Computed properties of MgScPdCu (F-43m)

This crystal was modelled from MgScIrCu (F-43m) by replacing Ir by Pd.

How was it computed?
Our DFT code relaxed the cell in r2SCAN, with our DFT code's soft PAW datasets, plane waves to 500 eV, Gaussian smearing of 0.1 eV. A copy was also relaxed with the hybrid HSE06 (our DFT code).

Computing times, on virtual CPUs of a shared Intel Xeon server
Method | k-points | One run
r2SCAN (our DFT code) | 11×11×11 | 69 s on 1 CPU
revTPSS (VASP) | 11×11×11 | not given
HSE12s (our DFT code) | 9×9×9 | 76 s on 6 CPUs
HSE06 (our DFT code) | 9×9×9 | 76 s on 6 CPUs
One run is the wall time to compute the 4-atom cell from scratch, at fixed geometry with those k-points, plus any analysis of its bands, orbitals and charges, which differs between methods.

The plasma energy is the unscreened one, from the bands' slopes on the Fermi surface, which was sampled on a fine grid of its own, and not on the k-mesh. It is not the plasmon's energy, which is shifted by transitions between bands. Among metals that have been measured, Drude fits to optical data mostly come within 10% of such values for simple and noble metals. They are up to about 40% lower for transition metals and their compounds, and lower still for strongly correlated ones. The resistivity is only the part that phonons cause in a perfect, ordered crystal, by the Boltzmann equation with harmonic phonons and no thermal expansion. In tests, half of 74 compounds measured 1.1 to 2 times r2SCAN's value, or 1.2 to 2.1 times PBEsol's, in part from their defects. A quarter measured more, carbides often several times as much, and a few about a third less than was computed. HSE06 tends to make a metal's bands too wide and its moments too large, so a GGA is often nearer to measurement.

Where are the atoms?
The crystal is cubic (F-43m). Its primitive cell in fractional coordinates:
a, b, c = 4.536, 4.536, 4.536 Å; α, β, γ = 60°, 60°, 60°
Mg 0.5 0.5 0.5
Sc 0 0 0
Cu 0.25 0.25 0.25
Pd 0.75 0.75 0.75

What is known of its stability?
At 0 K, r2SCAN finds no imaginary vibration in a supercell of 256 atoms.

What does the calculation predict?
Method | Formation energy (eV/atom) | Volume per atom (Å³) | Resistivity from phonons at 300 K (mean over directions), in μΩ cm | Drude plasma energy (mean over directions), in eV
r2SCAN | −0.518 | 16.50 | 11.9 | 6.34
HSE06 | −0.583 | 16.83 | n/a | n/a

It has no band gap in r2SCAN. It has none in HSE12s or HSE06 either.